Relaxed structures: SnZnSeTe

In SnZnSeTe, one Se atom in 9 was replaced by P, As or Sb. All runs used one cell of 36 atoms, in which the atoms and the lattice relaxed.

Sb substituting for Se in SnZnSeTe (Cm), 1 in 9, relaxed in r2SCAN+rVV10:
36
Lattice="2.7344 -6.3067 8.2148 -2.7344 -6.3067 -8.2148 7.8753 6.3067 -3.9618" pbc="T T T"
Zn 1.879 -4.142 -8.464
Sn -1.502 -6.307 -7.61
Sn 4.564 -4.146 -7.519
Sn 4.599 0 -7.521
Te 1.203 -2.128 -6.841
Se 4.355 -2.066 -5.722
Zn 0.125 -8.464 -4.27
Zn 0.125 -4.15 -4.27
Zn 6.302 -2.096 -4.211
Zn 6.302 2.096 -4.211
Zn 6.386 -6.307 -4.047
Sn 2.881 -8.346 -3.466
Sn 2.881 -4.268 -3.466
Sn 2.855 0 -3.429
Te -0.491 -6.307 -2.834
Te -0.542 -2.084 -2.752
Te 5.65 -4.152 -2.661
Te 5.646 0 -2.718
Te 5.65 4.152 -2.661
Se 2.645 -6.307 -1.62
Se 2.601 -2.09 -1.645
Zn 4.614 -2.164 -0.249
Zn 4.568 -6.307 -0.08
Sn 1.168 -8.41 0.616
Sn 1.168 -4.203 0.616
Sn 7.298 -2.161 0.695
Te 4.089 0 1.272
Te 3.938 -4.178 1.374
Se 0.958 -10.521 2.39
Se 0.925 -6.307 2.4
Se 0.958 -2.092 2.39
Se 7.089 -4.241 2.492
Sb 6.878 0 2.607
Zn 2.835 -6.307 3.953
Te 2.192 -4.223 5.463
Se 5.335 -4.217 6.57

Sb substituting for Se in SnZnSeTe (Cm), 1 in 9, relaxed in rVV10:
36
Lattice="2.8699 -6.4594 8.3864 -2.8699 -6.4594 -8.3864 8.0776 6.4594 -3.982" pbc="T T T"
Zn 1.799 -4.23 -8.583
Sn -1.549 -6.459 -7.823
Sn 4.706 -4.248 -7.685
Sn 4.741 0 -7.675
Te 1.227 -2.184 -6.918
Se 4.427 -2.123 -5.818
Zn 0.003 -8.662 -4.339
Zn 0.003 -4.257 -4.339
Zn 6.341 -2.154 -4.229
Zn 6.341 2.154 -4.229
Zn 6.506 -6.459 -4.023
Sn 2.992 -8.565 -3.525
Sn 2.992 -4.354 -3.525
Sn 2.979 0 -3.527
Te -0.476 -6.459 -2.866
Te -0.534 -2.145 -2.776
Te 5.845 0 -2.716
Te 5.824 -4.243 -2.622
Te 5.824 4.243 -2.622
Se 2.658 -2.126 -1.659
Se 2.704 -6.459 -1.637
Zn 4.669 -2.229 -0.197
Zn 4.587 -6.459 0.004
Sn 1.259 -8.619 0.591
Sn 1.259 -4.3 0.591
Sn 7.576 -2.211 0.702
Te 4.301 0 1.334
Te 4.097 -4.275 1.469
Se 0.996 -10.788 2.416
Se 0.954 -6.459 2.441
Se 0.996 -2.131 2.416
Se 7.297 -4.336 2.568
Sb 7.125 0 2.656
Zn 2.828 -6.459 4.074
Te 2.336 -4.315 5.61
Se 5.528 -4.333 6.727
